Relaxed structures: Nb6WIr

In Nb6WIr, one Nb atom in 24 (site 1 of 4) was replaced by Ti, V or Sn. All runs used one cell of 32 atoms, in which the atoms and the lattice relaxed.

Ti substituting for Nb (site 1 of 4) in Nb6WIr (Amm2), 1 in 24, relaxed in r2SCAN:
{"group": "Cmm2", "cell": {"a": 9.14, "b": 12.982, "c": 9.184}, "sites": [["Ir", "4c", 0.25, 0.25, 0.2486], ["Ir", "4d", 0.248, 0, 0.7517], ["Nb", "2b", 0, 0.5, 0], ["Nb", "4c", 0.25, 0.25, 0.7508], ["Nb", "4d", 0.2481, 0, 0.2481], ["Nb", "4e", 0, 0.1254, 0.75], ["Nb", "4e", 0, 0.1255, 0.251], ["Nb", "4e", 0, 0.25, 0.4992], ["Nb", "4e", 0, 0.3751, 0.7495], ["Nb", "4e", 0, 0.3753, 0.25], ["Nb", "8f", 0.2488, 0.3737, 0.9992], ["Nb", "8f", 0.2499, 0.3763, 0.4997], ["Ti", "2a", 0, 0, 0.0029], ["W", "2a", 0, 0, 0.4989], ["W", "2b", 0, 0.5, 0.4989], ["W", "4e", 0, 0.248, 0.9991]]}

Ti substituting for Nb (site 1 of 4) in Nb6WIr (Amm2), 1 in 24, relaxed in PBEsol:
{"group": "Cmm2", "cell": {"a": 9.065, "b": 12.872, "c": 9.127}, "sites": [["Ir", "4c", 0.25, 0.25, 0.2487], ["Ir", "4d", 0.2483, 0, 0.7513], ["Nb", "2b", 0, 0.5, 0.9996], ["Nb", "4c", 0.25, 0.25, 0.7509], ["Nb", "4d", 0.2485, 0, 0.2486], ["Nb", "4e", 0, 0.1253, 0.2508], ["Nb", "4e", 0, 0.1253, 0.7502], ["Nb", "4e", 0, 0.25, 0.4989], ["Nb", "4e", 0, 0.3751, 0.7496], ["Nb", "4e", 0, 0.3753, 0.2502], ["Nb", "8f", 0.2492, 0.374, 0.9992], ["Nb", "8f", 0.2499, 0.3761, 0.4997], ["Ti", "2a", 0, 0, 0.0014], ["W", "2a", 0, 0, 0.4991], ["W", "2b", 0, 0.5, 0.4993], ["W", "4e", 0, 0.2484, 0.9994]]}

Ti substituting for Nb (site 1 of 4) in Nb6WIr (Amm2), 1 in 24, relaxed in r2SCAN+SOC:
{"group": "Cmm2", "cell": {"a": 9.141, "b": 12.98, "c": 9.187}, "sites": [["Ir", "4c", 0.25, 0.25, 0.2485], ["Ir", "4d", 0.248, 0, 0.7514], ["Nb", "2b", 0, 0.5, 0.9999], ["Nb", "4c", 0.25, 0.25, 0.7509], ["Nb", "4d", 0.2482, 0, 0.2482], ["Nb", "4e", 0, 0.1253, 0.75], ["Nb", "4e", 0, 0.1256, 0.251], ["Nb", "4e", 0, 0.25, 0.4991], ["Nb", "4e", 0, 0.3752, 0.7495], ["Nb", "4e", 0, 0.3752, 0.25], ["Nb", "8f", 0.2488, 0.3737, 0.9993], ["Nb", "8f", 0.2499, 0.3763, 0.4997], ["Ti", "2a", 0, 0, 0.0027], ["W", "2a", 0, 0, 0.499], ["W", "2b", 0, 0.5, 0.4989], ["W", "4e", 0, 0.2481, 0.9992]]}

Ti substituting for Nb (site 1 of 4) in Nb6WIr (Amm2), 1 in 24, relaxed in HSE06:
{"group": "Cmm2", "cell": {"a": 9.11, "b": 12.944, "c": 9.133}, "sites": [["Ir", "4c", 0.25, 0.25, 0.2482], ["Ir", "4d", 0.2479, 0, 0.7517], ["Nb", "2b", 0, 0.5, 0.0004], ["Nb", "4c", 0.25, 0.25, 0.7506], ["Nb", "4d", 0.2475, 0, 0.2474], ["Nb", "4e", 0, 0.1256, 0.2515], ["Nb", "4e", 0, 0.1257, 0.7499], ["Nb", "4e", 0, 0.2501, 0.4992], ["Nb", "4e", 0, 0.375, 0.7494], ["Nb", "4e", 0, 0.3755, 0.2499], ["Nb", "8f", 0.2483, 0.3736, 0.9991], ["Nb", "8f", 0.2498, 0.3762, 0.4996], ["Ti", "2a", 0, 0, 0.0053], ["W", "2a", 0, 0, 0.499], ["W", "2b", 0, 0.5, 0.4986], ["W", "4e", 0, 0.2475, 0.9991]]}

V substituting for Nb (site 1 of 4) in Nb6WIr (Amm2), 1 in 24, relaxed in r2SCAN:
{"group": "Cmm2", "cell": {"a": 9.121, "b": 12.95, "c": 9.18}, "sites": [["Ir", "4c", 0.25, 0.25, 0.2484], ["Ir", "4d", 0.2484, 0, 0.7514], ["Nb", "2b", 0, 0.5, 0.9998], ["Nb", "4c", 0.25, 0.25, 0.7506], ["Nb", "4d", 0.2492, 0, 0.2489], ["Nb", "4e", 0, 0.1238, 0.7528], ["Nb", "4e", 0, 0.1238, 0.2473], ["Nb", "4e", 0, 0.2499, 0.4996], ["Nb", "4e", 0, 0.3745, 0.7506], ["Nb", "4e", 0, 0.3749, 0.2492], ["Nb", "8f", 0.2477, 0.1252, 0.9995], ["Nb", "8f", 0.2497, 0.1238, 0.4995], ["V", "2a", 0, 0, 0.003], ["W", "2a", 0, 0, 0.4986], ["W", "2b", 0, 0.5, 0.4993], ["W", "4e", 0, 0.2489, 0.9986]]}

V substituting for Nb (site 1 of 4) in Nb6WIr (Amm2), 1 in 24, relaxed in PBEsol:
{"group": "Cmm2", "cell": {"a": 9.051, "b": 12.847, "c": 9.117}, "sites": [["Ir", "4c", 0.25, 0.25, 0.2485], ["Ir", "4d", 0.2486, 0, 0.7511], ["Nb", "2b", 0, 0.5, 0.9994], ["Nb", "4c", 0.25, 0.25, 0.7508], ["Nb", "4d", 0.2491, 0, 0.2491], ["Nb", "4e", 0, 0.1238, 0.2475], ["Nb", "4e", 0, 0.1239, 0.7527], ["Nb", "4e", 0, 0.2498, 0.4993], ["Nb", "4e", 0, 0.3745, 0.7506], ["Nb", "4e", 0, 0.375, 0.2493], ["Nb", "8f", 0.2478, 0.125, 0.9995], ["Nb", "8f", 0.2497, 0.124, 0.4995], ["V", "2a", 0, 0, 0.0021], ["W", "2a", 0, 0, 0.499], ["W", "2b", 0, 0.5, 0.4996], ["W", "4e", 0, 0.249, 0.999]]}

V substituting for Nb (site 1 of 4) in Nb6WIr (Amm2), 1 in 24, relaxed in r2SCAN+SOC:
{"group": "Cmm2", "cell": {"a": 9.124, "b": 12.946, "c": 9.182}, "sites": [["Ir", "4c", 0.25, 0.25, 0.2483], ["Ir", "4d", 0.2485, 0, 0.7512], ["Nb", "2b", 0, 0.5, 0.9996], ["Nb", "4c", 0.25, 0.25, 0.7508], ["Nb", "4d", 0.2492, 0, 0.2491], ["Nb", "4e", 0, 0.1237, 0.7528], ["Nb", "4e", 0, 0.1239, 0.2473], ["Nb", "4e", 0, 0.2499, 0.4995], ["Nb", "4e", 0, 0.3745, 0.7506], ["Nb", "4e", 0, 0.3748, 0.2492], ["Nb", "8f", 0.2477, 0.1251, 0.9996], ["Nb", "8f", 0.2497, 0.1239, 0.4996], ["V", "2a", 0, 0, 0.0029], ["W", "2a", 0, 0, 0.4987], ["W", "2b", 0, 0.5, 0.4993], ["W", "4e", 0, 0.2489, 0.9987]]}

V substituting for Nb (site 1 of 4) in Nb6WIr (Amm2), 1 in 24, relaxed in HSE06:
{"group": "Cmm2", "cell": {"a": 9.08, "b": 12.911, "c": 9.135}, "sites": [["Ir", "4c", 0.25, 0.25, 0.2481], ["Ir", "4d", 0.2485, 0, 0.7513], ["Nb", "2b", 0, 0.5, 0.9999], ["Nb", "4c", 0.25, 0.25, 0.7504], ["Nb", "4d", 0.2495, 0, 0.2491], ["Nb", "4e", 0, 0.1234, 0.247], ["Nb", "4e", 0, 0.1237, 0.7532], ["Nb", "4e", 0, 0.25, 0.4997], ["Nb", "4e", 0, 0.3742, 0.7509], ["Nb", "4e", 0, 0.375, 0.2492], ["Nb", "8f", 0.2472, 0.125, 0.9995], ["Nb", "8f", 0.2496, 0.1239, 0.4995], ["V", "2a", 0, 0, 0.0037], ["W", "2a", 0, 0, 0.4986], ["W", "2b", 0, 0.5, 0.4995], ["W", "4e", 0, 0.2491, 0.9984]]}

Sn substituting for Nb (site 1 of 4) in Nb6WIr (Amm2), 1 in 24, relaxed in r2SCAN:
{"group": "Cmm2", "cell": {"a": 9.185, "b": 12.97, "c": 9.228}, "sites": [["Ir", "4c", 0.25, 0.25, 0.2497], ["Ir", "4d", 0.2472, 0.5, 0.7456], ["Nb", "2b", 0, 0.5, 0.998], ["Nb", "4c", 0.25, 0.25, 0.7507], ["Nb", "4d", 0.2479, 0, 0.2467], ["Nb", "4e", 0, 0.1237, 0.7491], ["Nb", "4e", 0, 0.1282, 0.2595], ["Nb", "4e", 0, 0.2519, 0.4998], ["Nb", "4e", 0, 0.3729, 0.7483], ["Nb", "4e", 0, 0.3757, 0.2498], ["Nb", "8f", 0.2444, 0.3722, 0.9971], ["Nb", "8f", 0.25, 0.3759, 0.4988], ["Sn", "2a", 0, 0, 0.0142], ["W", "2a", 0, 0, 0.4998], ["W", "2b", 0, 0.5, 0.4984], ["W", "4e", 0, 0.2447, 0.9997]]}

Sn substituting for Nb (site 1 of 4) in Nb6WIr (Amm2), 1 in 24, relaxed in PBEsol:
{"group": "Cmm2", "cell": {"a": 9.113, "b": 12.87, "c": 9.162}, "sites": [["Ir", "4c", 0.25, 0.25, 0.2494], ["Ir", "4d", 0.2467, 0.5, 0.7455], ["Nb", "2b", 0, 0.5, 0.9977], ["Nb", "4c", 0.25, 0.25, 0.7507], ["Nb", "4d", 0.2481, 0, 0.247], ["Nb", "4e", 0, 0.1238, 0.749], ["Nb", "4e", 0, 0.1283, 0.2598], ["Nb", "4e", 0, 0.2518, 0.4993], ["Nb", "4e", 0, 0.3729, 0.7484], ["Nb", "4e", 0, 0.3757, 0.2499], ["Nb", "8f", 0.2441, 0.3723, 0.997], ["Nb", "8f", 0.2499, 0.3757, 0.4989], ["Sn", "2a", 0, 0, 0.0135], ["W", "2a", 0, 0, 0.5003], ["W", "2b", 0, 0.5, 0.4989], ["W", "4e", 0, 0.2452, 0.0001]]}

Sn substituting for Nb (site 1 of 4) in Nb6WIr (Amm2), 1 in 24, relaxed in r2SCAN+SOC:
{"group": "Cmm2", "cell": {"a": 9.187, "b": 12.969, "c": 9.23}, "sites": [["Ir", "4c", 0.25, 0.25, 0.2496], ["Ir", "4d", 0.247, 0.5, 0.7453], ["Nb", "2b", 0, 0.5, 0.9979], ["Nb", "4c", 0.25, 0.25, 0.7509], ["Nb", "4d", 0.2479, 0, 0.2467], ["Nb", "4e", 0, 0.1236, 0.7491], ["Nb", "4e", 0, 0.1284, 0.2594], ["Nb", "4e", 0, 0.2519, 0.4999], ["Nb", "4e", 0, 0.373, 0.7483], ["Nb", "4e", 0, 0.3757, 0.2497], ["Nb", "8f", 0.2444, 0.3723, 0.9971], ["Nb", "8f", 0.25, 0.1241, 0.4989], ["Sn", "2a", 0, 0, 0.0144], ["W", "2a", 0, 0, 0.5], ["W", "2b", 0, 0.5, 0.4983], ["W", "4e", 0, 0.2448, 0.9998]]}

Sn substituting for Nb (site 1 of 4) in Nb6WIr (Amm2), 1 in 24, relaxed in HSE06:
{"group": "Cmm2", "cell": {"a": 9.157, "b": 12.924, "c": 9.181}, "sites": [["Ir", "4c", 0.25, 0.25, 0.2498], ["Ir", "4d", 0.248, 0.5, 0.7458], ["Nb", "2b", 0, 0.5, 0.9982], ["Nb", "4c", 0.25, 0.25, 0.7508], ["Nb", "4d", 0.2479, 0, 0.2463], ["Nb", "4e", 0, 0.1238, 0.7491], ["Nb", "4e", 0, 0.1279, 0.2595], ["Nb", "4e", 0, 0.2521, 0.5002], ["Nb", "4e", 0, 0.3726, 0.7482], ["Nb", "4e", 0, 0.3759, 0.2497], ["Nb", "8f", 0.2446, 0.3724, 0.9972], ["Nb", "8f", 0.2499, 0.1242, 0.4987], ["Sn", "2a", 0, 0, 0.0146], ["W", "2a", 0, 0, 0.4994], ["W", "2b", 0, 0.5, 0.4982], ["W", "4e", 0, 0.244, 0.9995]]}
